Relaxed structures: IrPd3Zn4

In IrPd3Zn4, every Zn atom was replaced by Al, Cu or In. Each began in the structure of IrPd3Zn4, and the atoms and the lattice relaxed within its symmetry.

IrPd3Al4 (P4/mmm), relaxed in PBEsol:
{"group": "P4/mmm", "cell": {"a": 2.967, "c": 12.628}, "sites": [["Al", "2h", 0.5, 0.5, 0.122], ["Al", "2h", 0.5, 0.5, 0.3745], ["Ir", "1a", 0, 0, 0], ["Pd", "1b", 0, 0, 0.5], ["Pd", "2g", 0, 0, 0.2483]]}

IrPd3Al4 (P4/mmm), relaxed in r2SCAN+SOC:
{"group": "P4/mmm", "cell": {"a": 2.974, "c": 12.661}, "sites": [["Al", "2h", 0.5, 0.5, 0.1216], ["Al", "2h", 0.5, 0.5, 0.3744], ["Ir", "1a", 0, 0, 0], ["Pd", "1b", 0, 0, 0.5], ["Pd", "2g", 0, 0, 0.2481]]}

IrPd3Cu4 (P4/mmm), relaxed in PBEsol:
{"group": "P4/mmm", "cell": {"a": 2.7, "c": 14.226}, "sites": [["Cu", "2h", 0.5, 0.5, 0.1242], ["Cu", "2h", 0.5, 0.5, 0.3751], ["Ir", "1a", 0, 0, 0], ["Pd", "1b", 0, 0, 0.5], ["Pd", "2g", 0, 0, 0.2502]]}

IrPd3Cu4 (P4/mmm), relaxed in r2SCAN+SOC:
{"group": "P4/mmm", "cell": {"a": 2.724, "c": 14.223}, "sites": [["Cu", "2h", 0.5, 0.5, 0.1239], ["Cu", "2h", 0.5, 0.5, 0.3751], ["Ir", "1a", 0, 0, 0], ["Pd", "1b", 0, 0, 0.5], ["Pd", "2g", 0, 0, 0.2502]]}

IrPd3In4 (P4/mmm), relaxed in PBEsol:
{"group": "P4/mmm", "cell": {"a": 3.113, "c": 13.991}, "sites": [["In", "2h", 0.5, 0.5, 0.1237], ["In", "2h", 0.5, 0.5, 0.3754], ["Ir", "1a", 0, 0, 0], ["Pd", "1b", 0, 0, 0.5], ["Pd", "2g", 0, 0, 0.2499]]}

IrPd3In4 (P4/mmm), relaxed in r2SCAN+SOC:
{"group": "P4/mmm", "cell": {"a": 3.136, "c": 14.025}, "sites": [["In", "2h", 0.5, 0.5, 0.1235], ["In", "2h", 0.5, 0.5, 0.3753], ["Ir", "1a", 0, 0, 0], ["Pd", "1b", 0, 0, 0.5], ["Pd", "2g", 0, 0, 0.2499]]}

IrPd3Cu4 (P4/mmm), held on the lattice of IrPd3Zn4, relaxed in r2SCAN:
{"group": "P4/mmm", "cell": {"a": 3.045, "c": 11.903}, "sites": [["Cu", "2h", 0.5, 0.5, 0.1212], ["Cu", "2h", 0.5, 0.5, 0.3748], ["Ir", "1a", 0, 0, 0], ["Pd", "1b", 0, 0, 0.5], ["Pd", "2g", 0, 0, 0.248]]}

IrPd3Cu4 (P4/mmm), held on the lattice of IrPd3Zn4, relaxed in PBEsol:
{"group": "P4/mmm", "cell": {"a": 3.031, "c": 11.837}, "sites": [["Cu", "2h", 0.5, 0.5, 0.122], ["Cu", "2h", 0.5, 0.5, 0.3749], ["Ir", "1a", 0, 0, 0], ["Pd", "1b", 0, 0, 0.5], ["Pd", "2g", 0, 0, 0.2482]]}

IrPd3Cu4 (P4/mmm), held on the lattice of IrPd3Zn4, relaxed in r2SCAN+SOC:
{"group": "P4/mmm", "cell": {"a": 3.044, "c": 11.911}, "sites": [["Cu", "2h", 0.5, 0.5, 0.1217], ["Cu", "2h", 0.5, 0.5, 0.3749], ["Ir", "1a", 0, 0, 0], ["Pd", "1b", 0, 0, 0.5], ["Pd", "2g", 0, 0, 0.2481]]}
